Crystal record: Lu3ScHfN4 (Cm)

This crystal was built from Sc4HfN4 (I4/m) by replacing 75% of the Sc by Lu in an ordered pattern.

How was it computed?
Structure relaxed by r2SCAN in the program VASP. Relaxed separately: PBEsol (VASP) and the machine-learned potential PET-OMat-S.

Computing times, on virtual CPUs of a shared Intel Xeon server
Method | k-points | One run
r2SCAN (VASP) | 8×8×8 | 3.4 min on 16 CPUs
PBEsol (VASP) | 8×8×8 | 3.5 min on 8 CPUs
OFR2 (VASP) | 8×8×8 | 4.3 min on 8 CPUs
PET-OMat-S | n/a | under 1 s on 1 CPU
One run is the wall time to compute the 9-atom cell from scratch, at fixed geometry with those k-points, plus any analysis of its bands, orbitals and charges, which differs between methods.

The density of states is a broadened average over interpolated bands, and can be 20% or more from the value at the Fermi level itself. The k-mesh alone can make changes of about 3% in the density of states, so its trend here is hardly resolved.

Where are the atoms?
Monoclinic, Cm (No. 8), with a = 10.369 Å, b = 4.702 Å, c = 7.321 Å, β = 134.7°
N 2a (0.0906, 0, 0.801), 2a (0.9048, 0, 0.196), 2a (0.2904, 0, 0.385), 2a (0.7113, 0, 0.613)
Lu 2a (0.1913, 0, 0.583), 2a (0.6052, 0, 0.798), 2a (0.3936, 0, 0.201)
Sc 2a (0.8125, 0, 0.422)
Hf 2a (0.0004, 0, 0.000)

What does the calculation predict?
Method | Formation energy (eV/atom) | Volume per atom (Å³) | Bulk modulus (GPa) | Density of states within 0.4 eV of E_F (states/eV per atom)
r2SCAN | −1.821 | 14.10 | n/a | 0.33
PBEsol | −1.748 | 13.77 | n/a | 0.31
PET-OMat-S | −1.670 | 14.18 | 151 | n/a

It has no band gap in r2SCAN, and the states at the Fermi level are mainly Lu d and Hf d.

What is known of its stability?
At 0 K, PET-OMat-S finds no imaginary vibration in a supercell of 72 atoms. Its r2SCAN energy of mixing from Sc4HfN4 and Lu4HfN4 in the I4/m structure is +10 meV/atom.